Computed properties of Ta3C2 (P4/mbm)

Ta3C2 was derived from Nb3B2 (P4/mbm) by replacing B by C, then replacing Nb by Ta.

We optimised the atoms and lattice with plane-wave r2SCAN in our DFT code, keeping the symmetry. For comparison we relaxed it with the hybrid HSE06 (our DFT code), PBEsol (our DFT code) and the machine-learned potential PET-OMat-S.

Computing times, on virtual CPUs of a shared Intel Xeon server
Method | k-points | One run
r2SCAN (our DFT code) | 5×5×10 | 62 s on 1 CPU
PBEsol (our DFT code) | 5×5×10 | 32 s on 1 CPU
r2SCAN+SOC (our DFT code) | 5×5×10 | 1.9 min on 1 CPU
mBEEF (VASP) | 5×5×10 | not given
HSE06 (our DFT code) | 5×5×10 | 77 s on 4 CPUs
PET-OMat-S | n/a | under 1 s on 1 CPU
One run is the wall time to compute the 10-atom cell from scratch, at fixed geometry with those k-points, plus any analysis of its bands, orbitals and charges, which differs between methods.

The formation energy's elemental references include diamond-cubic C. HSE06 tends to make a metal's bands too wide and its moments too large, so a GGA is often nearer to measurement. The density of states is a broadened average over interpolated bands, and can be 20% or more from the value at the Fermi level itself.

Property | r2SCAN | HSE06 | PBEsol | PET-OMat-S
Formation energy (eV/atom) | −0.230 | −0.237 | −0.222 | −0.148
Volume per atom (Å³) | 12.03 | 11.93 | 11.84 | 12.25
Bulk modulus (GPa) | n/a | n/a | 304 | 267
Density of states within 0.4 eV of E_F (states/eV per atom) | 0.39 | 0.32 | 0.41 | n/a
Shear modulus (GPa) | n/a | n/a | 157 | 111
Debye temperature from elasticity (K) | n/a | n/a | 458 | 389

It has no band gap in r2SCAN, and the states at the Fermi level are mainly Ta d. It has none in HSE06 either.

A sample of this composition has been made, with a cell that fits R-3m (Gusev et al., 2007).

At 0 K, r2SCAN finds no imaginary vibration at the zone centre.

The crystal is tetragonal, P4/mbm (No. 127), with a = 6.184 Å, c = 3.146 Å. Its sites are C 4g (0.151, 0.349, 0); Ta 2a (0, 0, 0), 4h (0.344, 0.156, 1/2).